Crystal record: ScTaFe4 (P63mc)

ScTaFe4 was derived from HfTaFe4 (P63mc; itself made from TaFe2 by substitution) by replacing Hf by Sc.

Structure relaxed by PBE in the program GPAW. Relaxed separately: the machine-learned potential PET-OMat-S.

Computing times, on virtual CPUs of a shared server
Method | k-points | One run
PBE (GPAW) | 8×8×4 | 4.2 min on 8 CPUs
PET-OMat-S | n/a | under 1 s on 1 CPU
One run is the wall time to compute the 12-atom cell from scratch, at fixed geometry with those k-points, plus any analysis of its bands, orbitals and charges, which differs between methods.

The density of states is a broadened average over interpolated bands, and can be 20% or more from the value at the Fermi level itself. The spins were started parallel, and another order may lie lower.

data_ScTaFe4
_symmetry_space_group_name_H-M 'P63mc'
_symmetry_Int_Tables_number 186
_cell_length_a 4.884
_cell_length_b 4.884
_cell_length_c 7.93
_cell_angle_alpha 90
_cell_angle_beta 90
_cell_angle_gamma 120
loop_
_atom_site_label
_atom_site_fract_x
_atom_site_fract_y
_atom_site_fract_z
Fe1 0.1688 0.3376 0.2499
Fe2 0 0 0.0007
Sc1 0.6667 0.3333 0.4376
Ta1 0.6667 0.3333 0.0619

Property | Method and value
Formation energy (eV/atom) | PBE gives −0.229, PET-OMat-S gives −0.209
Spin moment per atom (μB) | PBE gives 0.98
Volume per atom (Å³) | PBE gives 13.65, PET-OMat-S gives 13.58
Bulk modulus (GPa) | PET-OMat-S gives 100
Density of states within 0.4 eV of E_F (states/eV per atom) | PBE gives 0.92

It has no band gap in PBE, and the states at the Fermi level are mainly Fe d.

The measured ordered moment of Fe is 0.32 μB at 2 K (Diop et al., 2022; on samples of about this composition whose sites are disordered; it includes the orbital moment), while PBE gives 1.78 μB.

At 0 K, PET-OMat-S finds no imaginary vibration in a supercell of 48 atoms.